Relaxed structures: MgHfPt2Sb2

One point defect at a time was put into MgHfPt2Sb2: Hf vacancy; Mg-on-Pt antisite; Hf-on-Pt antisite. The perfect cell has 24 atoms. Its lattice was held, and the atoms relaxed.

MgHfPt2Sb2 (Fdd2), relaxed in r2SCAN:
{"group": "Fdd2", "cell": {"a": 8.953, "b": 8.953, "c": 12.707}, "sites": [["Hf", "8a", 0, 0, 0.5001], ["Mg", "8a", 0, 0, 0], ["Pt", "16b", 0.0069, 0.2431, 0.625], ["Sb", "8a", 0, 0, 0.2446], ["Sb", "8a", 0, 0, 0.7552]]}

MgHfPt2Sb2 (Fdd2), relaxed in PBEsol:
{"group": "Fdd2", "cell": {"a": 8.913, "b": 8.913, "c": 12.657}, "sites": [["Hf", "8a", 0, 0, 0.5001], ["Mg", "8a", 0, 0, 0], ["Pt", "16b", 0.0066, 0.2434, 0.6251], ["Sb", "8a", 0, 0, 0.2449], ["Sb", "8a", 0, 0, 0.7549]]}

MgHfPt2Sb2 (Fdd2), relaxed in r2SCAN+rVV10:
{"group": "Fdd2", "cell": {"a": 8.921, "b": 8.921, "c": 12.662}, "sites": [["Hf", "8a", 0, 0, 0.5], ["Mg", "8a", 0, 0, 0], ["Pt", "16b", 0.0067, 0.2434, 0.625], ["Sb", "8a", 0, 0, 0.2447], ["Sb", "8a", 0, 0, 0.7552]]}

A neutral Hf vacancy in MgHfPt2Sb2 (Fdd2), 24-atom cell, relaxed in r2SCAN:
23
Lattice="-3.1655 3.1655 -6.3534 3.1655 -3.1655 -6.3534 -6.331 -6.331 0" pbc="T T T"
Sb -6.228 -6.326 -9.582
Sb -3.177 -3.258 -9.468
Pt -1.579 -1.505 -7.978
Pt -4.824 -4.739 -7.842
Sb -3.165 -6.331 -6.387
Hf -0.009 -6.308 -6.352
Mg -3.144 -3.165 -6.351
Sb 0 -3.165 -6.408
Mg 3.144 -3.166 -6.351
Hf 0.009 -0.023 -6.352
Sb -6.331 -3.165 -6.276
Sb -3.165 0 -6.336
Pt -1.523 -4.747 -4.753
Pt 1.523 -1.584 -4.753
Pt -4.762 -1.511 -4.843
Pt -1.569 1.511 -4.843
Mg -3.165 -6.331 -3.187
Sb -3.269 -3.17 -3.229
Hf 0 -3.165 -3.196
Mg -3.165 0 -3.179
Sb -6.319 -6.239 -3.114
Pt -1.587 -1.66 -1.624
Pt -4.673 -4.758 -1.488

A neutral Hf vacancy in MgHfPt2Sb2 (Fdd2), 24-atom cell, relaxed in PBEsol:
23
Lattice="-3.1511 3.1511 -6.3285 3.1511 -3.1511 -6.3285 -6.3022 -6.3022 0" pbc="T T T"
Sb -6.198 -6.297 -9.542
Sb -3.162 -3.246 -9.435
Pt -1.573 -1.503 -7.949
Pt -4.797 -4.718 -7.816
Sb -3.151 -6.302 -6.366
Sb 0 -3.151 -6.38
Hf -0.007 -6.281 -6.328
Mg 3.13 -3.154 -6.326
Mg -3.13 -3.148 -6.326
Sb -3.151 0 -6.315
Hf 0.007 -0.021 -6.328
Sb -6.302 -3.151 -6.243
Pt -4.74 -1.507 -4.818
Pt -1.563 1.507 -4.818
Pt -1.518 -4.728 -4.733
Pt 1.518 -1.574 -4.733
Mg -3.151 -6.302 -3.17
Sb -3.255 -3.157 -3.213
Hf 0 -3.151 -3.184
Mg -3.151 0 -3.169
Sb -6.291 -6.208 -3.106
Pt -1.579 -1.648 -1.62
Pt -4.656 -4.736 -1.488

A neutral Hf vacancy in MgHfPt2Sb2 (Fdd2), 24-atom cell, relaxed in r2SCAN+rVV10:
23
Lattice="-3.1542 3.1542 -6.3312 3.1542 -3.1542 -6.3312 -6.3083 -6.3083 0" pbc="T T T"
Sb -6.202 -6.303 -9.548
Sb -3.166 -3.248 -9.435
Pt -1.573 -1.503 -7.95
Pt -4.802 -4.722 -7.818
Sb -3.154 -6.308 -6.367
Sb 0 -3.154 -6.385
Hf -0.01 -6.285 -6.329
Sb -6.308 -3.154 -6.254
Mg -3.132 -3.153 -6.329
Mg 3.132 -3.156 -6.329
Sb -3.154 0 -6.313
Hf 0.01 -0.023 -6.329
Pt -4.745 -1.51 -4.822
Pt -1.563 1.51 -4.822
Pt -1.522 -4.73 -4.736
Pt 1.522 -1.579 -4.736
Mg -3.154 -6.308 -3.176
Sb -3.261 -3.159 -3.217
Hf 0 -3.154 -3.186
Mg -3.154 0 -3.167
Sb -6.296 -6.214 -3.104
Pt -1.581 -1.652 -1.619
Pt -4.66 -4.741 -1.487

A neutral Mg-on-Pt antisite in MgHfPt2Sb2 (Fdd2), 24-atom cell, relaxed in r2SCAN:
24
Lattice="-3.1655 3.1655 -6.3534 3.1655 -3.1655 -6.3534 -6.331 -6.331 0" pbc="T T T"
Mg -6.32 -6.336 -12.669
Sb -6.27 -6.317 -9.533
Sb -3.137 -3.175 -9.497
Mg -0.018 -3.171 -9.529
Hf -3.148 -0.036 -9.533
Mg -4.774 -4.671 -7.94
Pt -1.585 -1.527 -7.927
Sb -3.228 -6.301 -6.38
Sb -6.387 -3.179 -6.393
Sb 0.051 -3.19 -6.429
Hf -6.339 -0.028 -6.357
Hf -0.073 -0.094 -6.261
Sb -3.176 0.012 -6.289
Mg -3.003 -3.016 -6.216
Pt -1.487 -4.745 -4.793
Pt -4.806 -1.602 -4.797
Pt 1.505 -1.631 -4.733
Pt -1.533 1.525 -4.725
Mg -3.319 -6.171 -3.375
Hf -6.265 -3.243 -3.235
Sb -3.151 -3.15 -3.228
Sb -0.026 -0.035 -3.088
Pt -4.738 -4.698 -1.611
Pt -1.577 -1.697 -1.589

A neutral Mg-on-Pt antisite in MgHfPt2Sb2 (Fdd2), 24-atom cell, relaxed in PBEsol:
24
Lattice="-3.1511 3.1511 -6.3285 3.1511 -3.1511 -6.3285 -6.3022 -6.3022 0" pbc="T T T"
Mg -0.003 -0.012 -12.624
Sb -6.247 -6.29 -9.501
Sb -3.1 -3.162 -9.475
Hf -3.137 -0.033 -9.496
Mg -4.749 -4.615 -7.909
Pt -1.568 -1.518 -7.906
Sb -6.374 -3.165 -6.357
Sb 0.049 -3.173 -6.4
Sb -3.208 -6.282 -6.346
Hf -0.057 -0.074 -6.251
Hf -6.305 -0.031 -6.336
Sb -3.159 0.004 -6.271
Mg -2.981 -3.011 -6.193
Pt -1.476 -4.736 -4.77
Pt -4.786 -1.611 -4.783
Pt 1.496 -1.618 -4.716
Pt -1.527 1.518 -4.709
Mg -3.305 -6.146 -3.349
Hf -6.259 -3.214 -3.204
Sb -3.139 -3.144 -3.212
Mg -3.161 -0.017 -3.165
Sb -0.03 -0.03 -3.078
Pt -4.728 -4.673 -1.593
Pt -1.572 -1.686 -1.583

A neutral Mg-on-Pt antisite in MgHfPt2Sb2 (Fdd2), 24-atom cell, relaxed in r2SCAN+rVV10:
24
Lattice="-3.1542 3.1542 -6.3312 3.1542 -3.1542 -6.3312 -6.3083 -6.3083 0" pbc="T T T"
Mg -6.3 -6.314 -12.626
Sb -6.248 -6.293 -9.499
Sb -3.123 -3.165 -9.466
Mg -0.017 -3.162 -9.496
Hf -3.137 -0.035 -9.5
Mg -4.756 -4.646 -7.913
Pt -1.578 -1.524 -7.9
Sb -3.218 -6.278 -6.357
Sb -6.368 -3.169 -6.368
Sb 0.051 -3.178 -6.406
Hf -6.316 -0.028 -6.336
Sb -3.164 0.011 -6.269
Mg -2.995 -3.011 -6.199
Hf -0.066 -0.087 -6.245
Pt -1.485 -4.729 -4.776
Pt -4.786 -1.598 -4.782
Pt 1.503 -1.625 -4.717
Pt -1.532 1.52 -4.708
Mg -3.303 -6.154 -3.357
Hf -6.247 -3.228 -3.218
Sb -3.14 -3.14 -3.217
Sb -0.026 -0.033 -3.078
Pt -4.722 -4.684 -1.603
Pt -1.572 -1.687 -1.584

A neutral Hf-on-Pt antisite in MgHfPt2Sb2 (Fdd2), 24-atom cell, relaxed in r2SCAN:
24
Lattice="-3.1655 3.1655 -6.3534 3.1655 -3.1655 -6.3534 -6.331 -6.331 0" pbc="T T T"
Sb -2.955 -3.224 -9.58
Sb -6.268 -6.192 -9.487
Hf -3.115 -0.059 -9.52
Hf -4.765 -4.405 -7.931
Pt -1.549 -1.56 -7.922
Sb -3.257 -6.217 -6.422
Sb 0.068 -3.23 -6.433
Hf -6.335 -0.075 -6.373
Sb -6.541 -3.177 -6.28
Mg 3.114 -3.163 -6.307
Sb -3.16 -0.016 -6.303
Hf -0.052 -0.016 -6.32
Mg -2.837 -3.071 -6.128
Pt -4.745 -1.69 -4.858
Pt 1.433 -1.629 -4.789
Pt -1.428 -4.835 -4.719
Pt -1.609 1.534 -4.689
Mg -3.439 -6.194 -3.479
Hf -6.332 -3.205 -3.181
Sb -3.143 -3.206 -3.214
Mg -3.145 -0.031 -3.172
Sb -0.069 -0.033 -3.107
Pt -4.773 -4.717 -1.614
Pt -1.573 -1.732 -1.594

A neutral Hf-on-Pt antisite in MgHfPt2Sb2 (Fdd2), 24-atom cell, relaxed in PBEsol:
24
Lattice="-3.1511 3.1511 -6.3285 3.1511 -3.1511 -6.3285 -6.3022 -6.3022 0" pbc="T T T"
Sb -2.958 -3.21 -9.54
Hf -3.111 -0.058 -9.488
Sb -6.238 -6.172 -9.445
Hf -4.749 -4.398 -7.89
Pt -1.548 -1.55 -7.901
Sb -3.235 -6.201 -6.397
Sb 0.065 -3.21 -6.408
Hf -6.303 -0.072 -6.351
Mg 3.102 -3.15 -6.287
Sb -3.144 -0.01 -6.283
Hf -0.045 -0.013 -6.289
Sb -6.508 -3.167 -6.244
Mg -2.838 -3.058 -6.121
Pt -4.728 -1.676 -4.84
Pt 1.442 -1.623 -4.767
Pt -1.428 -4.809 -4.71
Pt -1.606 1.53 -4.666
Mg -3.4 -6.171 -3.454
Hf -6.303 -3.179 -3.159
Sb -3.133 -3.186 -3.203
Mg -3.136 -0.035 -3.159
Sb -0.062 -0.032 -3.099
Pt -4.741 -4.704 -1.606
Pt -1.567 -1.717 -1.591

A neutral Hf-on-Pt antisite in MgHfPt2Sb2 (Fdd2), 24-atom cell, relaxed in r2SCAN+rVV10:
24
Lattice="-3.1542 3.1542 -6.3312 3.1542 -3.1542 -6.3312 -6.3083 -6.3083 0" pbc="T T T"
Sb -6.246 -6.165 -9.453
Sb -2.933 -3.215 -9.549
Hf -3.102 -0.058 -9.486
Hf -4.745 -4.375 -7.902
Pt -1.538 -1.557 -7.894
Sb -3.246 -6.193 -6.397
Sb 0.069 -3.22 -6.409
Hf -6.313 -0.077 -6.352
Sb -6.526 -3.165 -6.258
Mg 3.099 -3.152 -6.285
Sb -3.148 -0.018 -6.283
Hf -0.048 -0.007 -6.301
Mg -2.821 -3.067 -6.109
Pt -4.723 -1.693 -4.849
Pt 1.43 -1.62 -4.774
Pt -1.425 -4.825 -4.696
Pt -1.611 1.53 -4.671
Mg -3.429 -6.174 -3.459
Hf -6.314 -3.188 -3.169
Sb -3.132 -3.198 -3.203
Mg -3.132 -0.037 -3.162
Sb -0.072 -0.031 -3.098
Pt -4.762 -4.7 -1.607
Pt -1.568 -1.724 -1.589
